Magnetic moments of Na4Li2FeO4 (P42/nmc)

The starting structure is that of Li6ZnO4 (P42/nmc), with Zn replaced by Fe, and the Li on one of its sites replaced by Na.

Method
VASP relaxed the atoms and the lattice in PBE+U, with PBE PAW potentials (Li_sv, O, Na_pv, Fe_pv), a 520 eV cutoff, Gaussian smearing of 0.05 eV, U = 5.3 eV on Fe d and 3×3×5 k-points along the computed cell's own vectors. r2SCAN was run once at that geometry, with no U, from the same starting spins. The spins are collinear and spin–orbit coupling is left out, so no moment has an orbital part. An atom's moment is the part within a sphere round it, so the atoms' moments needn't add up to the cell's. In a test, such moments on V to Ni lay typically 0.2 to 0.4 μB from measured ordered moments. In a test, a search of spin orders like the one below ended with antiparallel spins for three in four known antiferromagnets, and with parallel ones for seven in eight ferromagnets.

Computing times, on virtual CPUs of a shared server
Method | k-points | Work | Runs | Total CPU time
PBE+U (VASP) | 3×3×5 | 1 cell of 22 atoms, relaxed | 3 | 19 min
r2SCAN (VASP) | 3×3×5 | 1 cell of 22 atoms, fixed geometry | 1 | 15 min
A total includes any relaxation, mostly from another method's geometry, and further runs for band edges, spin states, other properties or references, whose cells and meshes can differ.

The PBE+U formation energy is against the pure elements, each relaxed by the same method but with no U on Fe. It includes the fitted corrections of Wang et al. (2021) that the Materials Project uses: −0.687 eV for each O and −2.256 eV for each Fe. In a test on known compounds, such values lay typically 0.05 eV per atom from measured enthalpies, and over 0.18 in one case of ten. It doesn't show whether the crystal is stable against other compounds.

Structure
The crystal is tetragonal, P42/nmc (No. 137, origin choice 1), with a = 7.251 Å, c = 5.124 Å. These and the sites are of the conventional cell, and the computed one has 22 atoms.

Element | Site | Position | Spin moment in PBE+U (μB) | Spin moment in r2SCAN (μB)
Li | 4d | 1/2, 0, 0.1313 | 0.00 | 0.00
O | 8g | 0.2691, 0, 0.3432 | 0.04 | 0.08
Na | 8f | 0.2053, 0.2053, 0 | 0.00 | 0.00
Fe | 2b | 0, 0, 1/2 | 3.71 | 3.60

Results
Net spin moment of the 22-atom cell: PBE+U gives 8.00 μB, r2SCAN gives 8.00 μB
Formation energy: PBE+U gives −1.633 eV/atom
Volume: PBE+U gives 12.25 Å³ per atom

In PBE+U the state given has parallel spins, and a gap at the computed k-points. Its spins started with sizes of 5 μB on Fe. The crystal was first relaxed from a start with parallel spins, and one other pattern of signs was then tried at that geometry. The first state is the one given. The other had antiparallel spins that cancel, and lay within 1 meV per atom of Fe of it, above or below. So small a difference leaves the true order open. The relaxation kept the symmetry of the atoms and their starting spins. Any distortions of under 0.02 Å were then averaged out.